Fe4As3PSe4 (P-1)

This crystal was built from FePSe (P21/c) by replacing 75% of the P by As in an ordered pattern, then rearranging the As and P atoms into a pattern of space group P-1.

Method
The geometry is from HSE06 (VASP, 450 eV cutoff) under symmetry constraints. Values from r2SCAN (VASP) and the machine-learned potential MACE-MPA-0 follow a separate relaxation.

Computing times, on virtual CPUs of a shared Intel Xeon server
Method | k-points | One run
HSE06 (VASP) | 2×2×2 | 13 min on 16 CPUs
r2SCAN (VASP) | 4×3×3 | 4.7 min on 8 CPUs
SCAN+rVV10 (VASP) | 4×3×3 | 6 min on 4 CPUs
MACE-MPA-0 | n/a | under 1 s on 1 CPU
One run is the wall time to compute the 24-atom cell from scratch, at fixed geometry with those k-points, plus any analysis of its bands, orbitals and charges, which differs between methods. Semilocal runs correct the energies, forces and stresses of HSE06 (VASP) for a coarse k-mesh, and a single run's time leaves them out.

The properties listed below are for a state with no moment on Fe. The formation energy's elemental references include orthorhombic P. The HSE06 k-mesh is coarse, which can put its gap about 0.1 eV off.

Structure
The crystal is triclinic, P-1 (No. 2), with a = 6.410 Å, b = 8.180 Å, c = 8.223 Å, α = 90.1°, β = 112.7°, γ = 112.7°. Its sites are As 2i (0.122, 0.815, 0.451), 2i (0.124, 0.318, 0.952), 2i (0.377, 0.050, 0.183); P 2i (0.622, 0.449, 0.318); Fe 2i (0.294, 0.757, 0.259), 2i (0.295, 0.263, 0.757), 2i (0.793, 0.263, 0.260), 2i (0.213, 0.246, 0.245); Se 2i (0.187, 0.487, 0.364), 2i (0.820, 0.018, 0.148), 2i (0.319, 0.145, 0.516), 2i (0.318, 0.644, 0.016).

Stability
At 0 K, MACE-MPA-0 finds no imaginary vibration in a supercell of 48 atoms.

Properties
Property | HSE06 | r2SCAN | MACE-MPA-0
Band gap (eV) | 1.22 | 0.46 | n/a
Formation energy (eV/atom) | −0.047 | −0.225 | −0.330
Volume per atom (Å³) | 15.06 | 15.37 | 15.43
Bulk modulus (GPa) | n/a | n/a | 130
Harmonic-mean electron mass (m_e) | n/a | 2.213 | n/a
Harmonic-mean hole mass (m_e) | n/a | 1.71 | n/a

In HSE06 the conduction edge is mainly Fe d.